Relaxed structures: LaAuS2

In LaAuS2, every S atom was replaced by O, Se or Te. Each began in the structure of LaAuS2, and the atoms and the lattice relaxed within its symmetry.

LaAuS2 (Pc), relaxed in optPBE-vdW (VASP):
{"group": "Pc", "cell": {"a": 4.517, "b": 9.18, "c": 7.139, "beta": 128.68}, "sites": [["Au", "2a", 0.9841, 0.4996, 0.7343], ["La", "2a", 0.0005, 0.1391, 0.5006], ["S", "2a", 0.4841, 0.3402, 0.4827], ["S", "2a", 0.5003, 0.065, 0.0004]]}

LaAuO2 (P2/c), relaxed in PBEsol (VASP):
{"group": "P2/c", "cell": {"a": 3.906, "b": 8.353, "c": 5.782, "beta": 131.15}, "sites": [["Au", "2c", 0, 0.5, 0], ["La", "2f", 0.5, 0.1423, 0.75], ["O", "2e", 0, 0.0316, 0.25], ["O", "2e", 0, 0.3267, 0.75]]}

LaAuO2 (P2/c), relaxed in optPBE-vdW (VASP):
{"group": "P2/c", "cell": {"a": 3.964, "b": 8.444, "c": 5.9, "beta": 130.76}, "sites": [["Au", "2c", 0, 0.5, 0], ["La", "2f", 0.5, 0.1407, 0.75], ["O", "2e", 0, 0.0356, 0.25], ["O", "2e", 0, 0.3251, 0.75]]}

LaAuSe2 (Pc), relaxed in PBEsol (VASP) (doubtful: two programs disagree under PBEsol):
{"group": "Pc", "cell": {"a": 4.581, "b": 9.132, "c": 7.279, "beta": 127.99}, "sites": [["Au", "2a", 0.9256, 0.4937, 0.6835], ["La", "2a", 0.0602, 0.1443, 0.5619], ["Se", "2a", 0.4225, 0.3342, 0.4125], ["Se", "2a", 0.5607, 0.0669, 0.0601]]}

LaAuSe2 (Pc), relaxed in optPBE-vdW (VASP):
{"group": "Pc", "cell": {"a": 4.661, "b": 9.356, "c": 7.464, "beta": 127.87}, "sites": [["Au", "2a", 0.9495, 0.4918, 0.7012], ["La", "2a", 0.0398, 0.1378, 0.5424], ["Se", "2a", 0.4405, 0.3346, 0.4345], ["Se", "2a", 0.5392, 0.074, 0.0399]]}

LaAuSe2 (Pc), relaxed in HSE06 (VASP):
{"group": "Pc", "cell": {"a": 4.615, "b": 9.577, "c": 7.415, "beta": 128.29}, "sites": [["Au", "2a", 0.477, 0.4977, 0.2276], ["La", "2a", 0.0099, 0.136, 0.009], ["Se", "2a", 0.4707, 0.3387, 0.9731], ["Se", "2a", 0.5093, 0.0683, 0.5082]]}

LaAuTe2 (Pc), relaxed in r2SCAN (VASP) (doubtful: two programs disagree under PBEsol):
{"group": "Pc", "cell": {"a": 4.863, "b": 9.783, "c": 7.969, "beta": 126.77}, "sites": [["Au", "2a", 0.9695, 0.4818, 0.7081], ["La", "2a", 0.0296, 0.1331, 0.5382], ["Te", "2a", 0.4407, 0.34, 0.4381], ["Te", "2a", 0.5292, 0.0888, 0.0336]]}

LaAuTe2 (Pc), relaxed in PBEsol (VASP) (doubtful: two programs disagree under PBEsol):
{"group": "Pc", "cell": {"a": 4.818, "b": 9.433, "c": 7.892, "beta": 126.92}, "sites": [["Au", "2a", 0.9496, 0.4735, 0.6901], ["La", "2a", 0.0549, 0.1388, 0.5638], ["Te", "2a", 0.4094, 0.3345, 0.4067], ["Te", "2a", 0.5551, 0.0865, 0.0574]]}

LaAuTe2 (Pc), relaxed in optPBE-vdW (VASP):
{"group": "Pc", "cell": {"a": 4.897, "b": 9.706, "c": 8.029, "beta": 126.7}, "sites": [["Au", "2a", 0.9686, 0.4732, 0.7069], ["La", "2a", 0.0367, 0.1325, 0.5458], ["Te", "2a", 0.4273, 0.3359, 0.4257], ["Te", "2a", 0.5364, 0.092, 0.0396]]}

LaAuTe2 (Pc), relaxed in HSE06 (VASP):
{"group": "Pc", "cell": {"a": 4.835, "b": 9.991, "c": 7.968, "beta": 127.02}, "sites": [["Au", "2a", 0.4511, 0.4875, 0.2107], ["La", "2a", 0.0382, 0.1309, 0.0321], ["Te", "2a", 0.445, 0.3381, 0.9469], ["Te", "2a", 0.5328, 0.0852, 0.5283]]}

LaAuSe2 (Pc), held on the lattice of LaAuS2, relaxed in r2SCAN (VASP) (doubtful: two programs disagree under PBEsol):
{"group": "Pc", "cell": {"a": 4.49, "b": 9.164, "c": 7.088, "beta": 128.85}, "sites": [["Au", "2a", 0.8707, 0.4991, 0.6497], ["La", "2a", 0.1065, 0.1573, 0.5987], ["Se", "2a", 0.3828, 0.3276, 0.3728], ["Se", "2a", 0.6089, 0.0559, 0.0967]]}

LaAuSe2 (Pc), held on the lattice of LaAuS2, relaxed in PBEsol (VASP) (doubtful: two programs disagree under PBEsol):
{"group": "Pc", "cell": {"a": 4.446, "b": 9.007, "c": 6.956, "beta": 128.82}, "sites": [["Au", "2a", 0.835, 0.4966, 0.1301], ["La", "2a", 0.1345, 0.1666, 0.6204], ["Se", "2a", 0.3602, 0.3228, 0.3474], ["Se", "2a", 0.6393, 0.0469, 0.12]]}

LaAuSe2 (Pc), held on the lattice of LaAuS2, relaxed in optPBE-vdW (VASP):
{"group": "Pc", "cell": {"a": 4.515, "b": 9.167, "c": 7.143, "beta": 128.73}, "sites": [["Au", "2a", 0.8599, 0.498, 0.6438], ["La", "2a", 0.1174, 0.1592, 0.607], ["Se", "2a", 0.3717, 0.3231, 0.3627], ["Se", "2a", 0.62, 0.0553, 0.1045]]}

LaAuSe2 (Pc), held on the lattice of LaAuS2, relaxed in HSE06 (VASP):
{"group": "Pc", "cell": {"a": 4.476, "b": 9.272, "c": 7.069, "beta": 128.74}, "sites": [["Au", "2a", 0.4285, 0.4983, 0.1562], ["La", "2a", 0.083, 0.1524, 0.0899], ["Se", "2a", 0.3763, 0.3268, 0.884], ["Se", "2a", 0.5792, 0.0573, 0.5879]]}
